Relaxed structures: HgN2

In HgN2, every N atom was replaced by P or As. Each began in the structure of HgN2, and the atoms and the lattice relaxed within its symmetry.

HgN2 (C2/m), relaxed in PBEsol (VASP) (doubtful):
{"group": "C2/m", "cell": {"a": 3.387, "b": 5.699, "c": 7.491, "beta": 93.46}, "sites": [["Hg", "2a", 0, 0, 0], ["N", "4i", 0.0225, 0.5, 0.427]]}

HgN2 (C2/m), relaxed in r2SCAN (VASP):
{"group": "C2/m", "cell": {"a": 3.496, "b": 5.781, "c": 7.433, "beta": 93.16}, "sites": [["Hg", "2a", 0, 0, 0], ["N", "4i", 0.0216, 0.5, 0.4267]]}

HgP2 (C2/m), unstable to distortion according to a learned potential, relaxed in PBEsol (VASP) (doubtful):
{"group": "C2/m", "cell": {"a": 3.119, "b": 5.164, "c": 7.813, "beta": 100.29}, "sites": [["Hg", "2a", 0, 0, 0], ["P", "4i", 0.2054, 0, 0.4009]]}

HgAs2 (Fmmm), unstable to distortion according to a learned potential, relaxed in PBEsol (VASP) (doubtful):
{"group": "Fmmm", "cell": {"a": 3.387, "b": 5.155, "c": 15.168}, "sites": [["As", "8i", 0, 0, 0.3112], ["Hg", "4a", 0, 0, 0]]}

HgAs2 (Fmmm), unstable to distortion according to a learned potential, relaxed in vdW-DF3-opt1 (Quantum ESPRESSO):
{"group": "Fmmm", "cell": {"a": 3.461, "b": 5.267, "c": 15.244}, "sites": [["As", "8i", 0, 0, 0.3099], ["Hg", "4a", 0, 0, 0]]}

HgAs2 (Fmmm), unstable to distortion according to a learned potential, relaxed in r2SCAN (VASP):
{"group": "Fmmm", "cell": {"a": 3.463, "b": 5.591, "c": 16.083}, "sites": [["As", "8i", 0, 0, 0.3031], ["Hg", "4a", 0, 0, 0]]}

HgAs2 (Fmmm), unstable to distortion according to a learned potential, relaxed in rMS-RPBEl (VASP):
{"group": "Fmmm", "cell": {"a": 3.476, "b": 5.262, "c": 16.418}, "sites": [["As", "8i", 0, 0, 0.304], ["Hg", "4a", 0, 0, 0]]}
